Relaxed structures from a DFT study of interstitial F in MoS2 (P63/mmc)

They can include metastable forms and reference structures, such as a clean host or a free molecule. Learned potentials proposed many of the starting structures, and made any amorphous part.

A periodic cell (FMo18S36, net moment 1 μB), relaxed in DD-RSH-CAM:
55
Lattice="9.5196 0 0 4.7598 8.2442 0 0 0 12.4361" pbc="T T T"
S 1.553 0.901 1.744
S 4.783 0.913 1.725
S 7.936 0.924 1.693
S 3.179 3.68 1.719
S 6.348 3.667 1.692
S 9.526 3.662 1.693
S 4.765 6.415 1.692
S 7.933 6.425 1.694
S 11.107 6.415 1.689
Mo 3.169 1.828 3.242
Mo 6.349 1.832 3.236
Mo 9.507 1.831 3.244
Mo 4.759 4.582 3.232
Mo 7.935 4.583 3.22
Mo 11.106 4.583 3.229
Mo 6.338 7.32 3.243
Mo 9.524 7.326 3.232
Mo 12.69 7.327 3.221
S 1.582 0.915 4.774
S 4.767 0.917 4.767
S 7.93 0.911 4.764
S 3.176 3.671 4.763
S 6.357 3.674 4.755
S 9.519 3.676 4.758
S 4.752 6.412 4.761
S 7.94 6.41 4.758
S 11.114 6.416 4.756
S 3.175 1.833 7.647
S 6.371 1.843 7.698
S 9.502 1.841 7.699
S 4.782 4.597 7.697
S 7.935 4.582 7.722
S 11.087 4.595 7.694
S 6.346 7.309 7.699
S 9.522 7.306 7.695
S 12.691 7.327 7.722
Mo 1.579 0.913 9.199
Mo 4.784 0.909 9.192
Mo 7.941 0.923 9.246
Mo 3.178 3.692 9.189
Mo 6.351 3.668 9.248
Mo 9.527 3.667 9.246
Mo 4.769 6.418 9.246
Mo 7.938 6.42 9.246
Mo 11.105 6.414 9.246
S 3.183 1.839 10.564
S 6.343 1.826 10.772
S 9.528 1.826 10.773
S 4.754 4.58 10.771
S 7.935 4.58 10.783
S 11.116 4.578 10.773
S 6.346 7.338 10.773
S 9.523 7.337 10.773
S 12.692 7.326 10.781
F 3.07 1.718 12.347

A periodic cell (FMo18S36, charge -1), relaxed in DD-RSH-CAM:
55
Lattice="9.5196 0 0 4.7598 8.2442 0 0 0 12.4361" pbc="T T T"
F 14.27 8.233 0.008
S 1.616 0.937 1.648
S 4.761 0.932 1.637
S 7.908 0.933 1.646
S 3.183 3.665 1.639
S 6.337 3.663 1.639
S 9.52 3.663 1.617
S 4.758 6.388 1.648
S 7.929 6.42 1.617
S 11.11 6.419 1.618
Mo 3.176 1.838 3.192
Mo 6.341 1.838 3.192
Mo 9.518 1.83 3.158
Mo 4.759 4.576 3.194
Mo 7.931 4.582 3.155
Mo 11.103 4.581 3.155
Mo 6.341 7.332 3.158
Mo 9.517 7.33 3.155
Mo 12.692 7.331 3.16
S 1.581 0.916 4.703
S 4.761 0.905 4.713
S 7.94 0.917 4.703
S 3.159 3.676 4.713
S 6.362 3.675 4.713
S 9.519 3.67 4.688
S 4.761 6.424 4.703
S 7.935 6.415 4.687
S 11.101 6.414 4.688
S 3.177 1.831 7.741
S 6.345 1.83 7.742
S 9.518 1.82 7.727
S 4.76 4.575 7.741
S 7.919 4.569 7.717
S 11.119 4.567 7.715
S 6.338 7.327 7.726
S 9.518 7.34 7.715
S 12.699 7.328 7.725
Mo 9.52 3.668 9.237
Mo 7.938 6.407 9.237
Mo 11.103 6.407 9.235
Mo 1.588 0.914 9.269
Mo 4.763 0.915 9.274
Mo 7.938 0.912 9.271
Mo 3.177 3.663 9.273
Mo 6.347 3.663 9.275
Mo 4.76 6.415 9.271
S 3.171 1.827 10.811
S 6.35 1.825 10.812
S 9.522 1.857 10.782
S 4.759 4.581 10.812
S 7.942 4.581 10.791
S 11.096 4.58 10.79
S 6.372 7.312 10.783
S 9.519 7.313 10.791
S 12.661 7.307 10.781
